Trigonal Ga4AlN2Sb3 from first principles

This crystal was derived from Ga4AlAs2Sb3 (R3m; itself made from GaSb by substitution) by replacing As by N.

How was it computed?
PBEsol: plane-wave DFT (VASP), gave the structure
PET-OMat-S: machine-learned potential, relaxed for itself

Computing times, on virtual CPUs of a shared server
Method | k-points | One run
PBEsol (VASP) | 10×10×10 | 5.8 min on 4 CPUs
r2SCAN (VASP) | 10×10×10 | 9.5 min on 8 CPUs
PET-OMat-S | n/a | under 1 s on 1 CPU
One run is the wall time to compute the 10-atom cell from scratch, at fixed geometry with those k-points, plus any analysis of its bands, orbitals and charges, which differs between methods.

A machine-learned potential finds that this structure, once disturbed, distorts and gains at least 156 meV per atom. The density of states is a broadened average over interpolated bands, and can be 20% or more from the value at the Fermi level itself.

Where are the atoms?
The crystal is trigonal (R3m). Its primitive cell in extended XYZ format, in Å:
10
Lattice="-3.8402 0 0 -1.9201 3.3257 0 0 2.2171 -16.6289" pbc="T T T"
Al -3.84 2.217 -6.568
Ga -1.92 3.326 -0.281
Ga -1.92 1.109 -2.633
Ga -1.92 3.326 -10.572
Ga -3.84 4.434 -12.912
N -1.92 1.109 -0.719
N -3.84 4.434 -10.989
Sb -3.84 2.217 -3.922
Sb -1.92 3.326 -7.86
Sb -3.84 2.217 -14.217

What is known of its stability?
At 0 K, PET-OMat-S finds almost no stiffness against one strain. In PBEsol it is unstable against its elements.

What does the calculation predict?
Property | PBEsol | PET-OMat-S
Formation energy (eV/atom) | 0.188 | 0.187
Volume per atom (Å³) | 21.24 | 22.12
Density of states at E_F (states/eV per atom) | 0.31 | n/a

It has no band gap in PBEsol.